Tetragonal BaZnGa2Mg from first principles

BaZnGa2Mg was modelled from BaZnGa2Al (I-4m2) by replacing Al by Mg.

Method
Our DFT code relaxed the cell in r2SCAN, with our DFT code's soft PAW datasets, plane waves to 500 eV, Gaussian smearing of 0.1 eV. A copy was also relaxed with PBEsol (our DFT code).

Computing times, on virtual CPUs of a shared AMD EPYC server
Method | k-points | One run
r2SCAN (our DFT code) | 9×9×9 | 67 s on 1 CPU
PBEsol (our DFT code) | 9×9×9 | 48 s on 1 CPU
HSE06 (our DFT code) | 7×7×7 | 62 s on 4 CPUs
One run is the wall time to compute the 5-atom cell from scratch, at fixed geometry with those k-points, plus any analysis of its bands, orbitals and charges, which differs between methods.

The plasma energy is the unscreened one, from the bands' slopes on the Fermi surface, which was sampled on a fine grid of its own, and not on the k-mesh. It is not the plasmon's energy, which is shifted by transitions between bands. Among metals that have been measured, Drude fits to optical data mostly come within 10% of such values for simple and noble metals. They are up to about 40% lower for transition metals and their compounds, and lower still for strongly correlated ones. The mean over directions is a root mean square. The resistivity is only the part that phonons cause in a perfect, ordered crystal, by the Boltzmann equation with harmonic phonons and no thermal expansion. In tests, half of 74 compounds measured 1.1 to 2 times r2SCAN's value, or 1.2 to 2.1 times PBEsol's, in part from their defects. A quarter measured more, carbides often several times as much, and a few about a third less than was computed. The mean over directions is the inverse of the mean conductivity, and is near a polycrystal's value.

Structure
The crystal is tetragonal, I-4m2 (No. 119), with a = 4.581 Å, c = 11.292 Å. Its sites are Mg 2d (1/2, 0, 1/4); Zn 2c (0, 1/2, 1/4); Ga 4e (0, 0, 0.3842); Ba 2a (0, 0, 0).

Properties
Property | Method and value
Formation energy (eV/atom) | r2SCAN gives −0.375, PBEsol gives −0.340
Volume per atom (Å³) | r2SCAN gives 23.70, PBEsol gives 22.98
Resistivity from phonons at 300 K (mean over directions), in μΩ cm | r2SCAN gives 21.4, PBEsol gives 21.6
Drude plasma energy (mean over directions), in eV | r2SCAN gives 4.86, PBEsol gives 4.79

It has no band gap in r2SCAN. It has none in HSE06 either. Local-orbital optB88-vdW in the program CP2K has no result, as it failed a test of convergence.

Stability
At 0 K, r2SCAN finds no imaginary vibration in a supercell of 135 atoms.